Relaxed structures: MgCd2S2Se

In MgCd2S2Se, every Mg atom was replaced by Be, Zn, Sn or Hg. Each began in the structure of MgCd2S2Se, and the atoms and the lattice relaxed within its symmetry.

MgCd2S2Se (I4mm), relaxed in PBEsol (VASP):
{"group": "I4mm", "cell": {"a": 3.842, "c": 16.293}, "sites": [["Cd", "2a", 0, 0, 0.0005], ["Cd", "2a", 0, 0, 0.6709], ["Mg", "2a", 0, 0, 0.328], ["S", "2a", 0, 0, 0.1703], ["S", "2a", 0, 0, 0.8328], ["Se", "2a", 0, 0, 0.4977]]}

ZnCd2S2Se (I4mm), unstable to distortion according to a learned potential, relaxed in PBEsol (VASP):
{"group": "I4mm", "cell": {"a": 3.828, "c": 15.984}, "sites": [["Cd", "2a", 0, 0, 0.6712], ["Cd", "2a", 0, 0, 0.9991], ["S", "2a", 0, 0, 0.1752], ["S", "2a", 0, 0, 0.8332], ["Se", "2a", 0, 0, 0.4936], ["Zn", "2a", 0, 0, 0.3277]]}

SnCd2S2Se (I4mm), relaxed in PBEsol (VASP):
{"group": "I4mm", "cell": {"a": 3.962, "c": 16.729}, "sites": [["Cd", "2a", 0, 0, 0.0014], ["Cd", "2a", 0, 0, 0.6691], ["S", "2a", 0, 0, 0.1655], ["S", "2a", 0, 0, 0.8308], ["Se", "2a", 0, 0, 0.5052], ["Sn", "2a", 0, 0, 0.3281]]}

HgCd2S2Se (I4mm), unstable to distortion according to a learned potential, relaxed in r2SCAN (GPAW):
{"group": "I4mm", "cell": {"a": 3.932, "c": 16.687}, "sites": [["Cd", "2a", 0, 0, 0.0001], ["Cd", "2a", 0, 0, 0.6708], ["Hg", "2a", 0, 0, 0.3296], ["S", "2a", 0, 0, 0.1659], ["S", "2a", 0, 0, 0.832], ["Se", "2a", 0, 0, 0.5015]]}
